NiZn2Cu4 (R3m)

NiZn2Cu4 was built from NiAg2Cu4 (R3m; itself made from Cu by substitution) by replacing Ag by Zn.

How was it computed?
Our DFT code relaxed the cell in PBEsol, with our DFT code's soft PAW datasets, plane waves to 420 eV, Gaussian smearing of 0.1 eV. A copy was also relaxed with the machine-learned potential SevenNet-0.

Computing times, on virtual CPUs of a shared AMD EPYC server
Method | k-points | One run
PBEsol (our DFT code) | 16×16×16 | 3.5 min on 1 CPU
r2SCAN (VASP) | 16×16×16 | not given
SevenNet-0 | n/a | under 1 s on 1 CPU
One run is the wall time to compute the 7-atom cell from scratch, at fixed geometry with those k-points, plus any analysis of its bands, orbitals and charges, which differs between methods.

The properties listed below are for a state with no moment on Ni. The density of states is a broadened average over interpolated bands, and can be 20% or more from the value at the Fermi level itself.

Where are the atoms?
Trigonal, R3m (No. 160, hexagonal axes), with a = 2.558 Å, c = 43.637 Å
Ni 3a (0, 0, 0.4309)
Cu 3a (0, 0, 0.1432), 3a (0, 0, 0.8564), 3a (0, 0, 0.5698), 3a (0, 0, 0.2830)
Zn 3a (0, 0, 0.9982), 3a (0, 0, 0.7185)

What does the calculation predict?
Formation energy (eV/atom): PBEsol gives −0.013, SevenNet-0 gives −0.029
Volume per atom (Å³): PBEsol gives 11.78, SevenNet-0 gives 12.26
Bulk modulus (GPa): SevenNet-0 gives 132
Density of states at E_F (states/eV per atom): PBEsol gives 0.44

It has no band gap in PBEsol.

What is known of its stability?
At 0 K, SevenNet-0 finds no imaginary vibration at the zone centre.